Cubic SrLa2Se4 from first principles

SrLa2Se4 was derived from SrLu2O4 (Fd-3m) by replacing O by Se, then replacing Lu by La.

Method
r2SCAN: meta-GGA DFT (our DFT code), gave the structure
HSE06: hybrid DFT (VASP), at the r2SCAN geometry
PBEsol: plane-wave DFT (our DFT code), relaxed for itself
PET-OMAD-S: machine-learned potential, relaxed for itself

Computing times, on virtual CPUs of a shared Intel Xeon server
Method | k-points | One run
r2SCAN (our DFT code) | 4×4×4 | 98 s on 4 CPUs
PBEsol (our DFT code) | 4×4×4 | 89 s on 1 CPU
r2SCAN+D3(BJ) (our DFT code) | 4×4×4 | 2.5 min on 1 CPU
B1WC (VASP) | 2×2×2 | not given
HSE06 (VASP) | 2×2×2 | not given
PET-OMAD-S | n/a | 2 s on 1 CPU
One run is the wall time to compute the 14-atom cell from scratch, at fixed geometry with those k-points, plus any analysis of its bands, orbitals and charges, which differs between methods.

Structure
Cubic, Fd-3m (No. 227, origin choice 1), with a = 12.653 Å
Se 32e (0.1133, 0.1133, 0.3867)
Sr 8a (0, 0, 0)
La 16d (0.1250, 0.1250, 0.6250)

Sr has 4 Se at 3.00 Å; La has 6 Se at 3.02 Å.

Stability
At 0 K, r2SCAN finds no imaginary vibration at the zone centre, though PET-OMAD-S finds it unstable against strain.

Properties
Property | Method and value
Band gap (eV) | r2SCAN gives 2.69, HSE06 gives 3.13, PBEsol gives 2.20
Formation energy (eV/atom) | r2SCAN gives −2.264, PBEsol gives −1.916, PET-OMAD-S gives −1.792
Volume per atom (Å³) | r2SCAN gives 36.18, PBEsol gives 34.90, PET-OMAD-S gives 35.18
Mean static permittivity | r2SCAN gives 12.1, PBEsol gives 13.0
Bulk modulus (GPa) | PBEsol gives 44
Harmonic-mean electron mass (m_e) | r2SCAN gives 0.635, PBEsol gives 0.592
Harmonic-mean hole mass (m_e) | r2SCAN gives 1.07
Long-wavelength refractive index | r2SCAN gives 2.20, PBEsol gives 2.34
Shear modulus (GPa) | PBEsol gives 8
Highest TO phonon at Γ (cm⁻¹) | r2SCAN gives 183, PBEsol gives 185, PET-OMAD-S gives 167

In r2SCAN the gap is indirect; the valence edge is mainly Se p; the conduction edge is mainly La d.

Experiment
A sample of this composition has been made, with a cell that fits I-43d (Golabi et al., 1964).